Trigonal Ru3Ga2B from first principles

Ru3Ga2B was built from RuB (P-6m2) by replacing 66.7% of the B by Ga in an ordered pattern.

The geometry is from r2SCAN (our DFT code, 500 eV cutoff) under symmetry constraints. Values from the hybrid HSE06 (our DFT code), the machine-learned potential MACE-MPA-0 and the hybrid HISS (our DFT code) follow a separate relaxation.

Computing times, on virtual CPUs of a shared AMD EPYC server
Method | k-points | One run
r2SCAN (our DFT code) | 11×11×11 | 89 s on 1 CPU
mBEEF (VASP) | 11×11×11 | not given
HSE06 (our DFT code) | 9×9×9 | 41 s on 8 CPUs
HISS (our DFT code) | 9×9×9 | 50 s on 8 CPUs
MACE-MPA-0 | n/a | under 1 s on 1 CPU
One run is the wall time to compute the 6-atom cell from scratch, at fixed geometry with those k-points, plus any analysis of its bands, orbitals and charges, which differs between methods.

HSE06 tends to make a metal's bands too wide and its moments too large, so a GGA is often nearer to measurement. HISS tends to make a metal's bands too wide and its moments too large, so a GGA is often nearer to measurement. HISS is a doubly range-separated hybrid on PBE, with exact exchange only at middle range. The density of states is a broadened average over interpolated bands, and can be 20% or more from the value at the Fermi level itself.

Trigonal, R32 (No. 155, hexagonal axes), with a = 5.459 Å, c = 9.159 Å
Ga 6c (0, 0, 0.368)
B 3a (0, 0, 0)
Ru 9e (0, 0.5869, 1/2)

Formation energy (eV/atom): r2SCAN gives −0.056, HSE06 gives −0.124, MACE-MPA-0 gives −0.069
Volume per atom (Å³): r2SCAN gives 13.13, HSE06 gives 12.97, MACE-MPA-0 gives 13.26, HISS gives 12.80
Density of states within 0.4 eV of E_F (states/eV per atom): r2SCAN gives 0.76, HSE06 gives 0.53, HISS gives 0.38

It has no band gap in r2SCAN, and the states at the Fermi level are mainly Ru d. It has none in HSE06 or HISS either.

At 0 K, r2SCAN finds no imaginary vibration at the zone centre, though PBEsol in our DFT code finds it unstable against strain.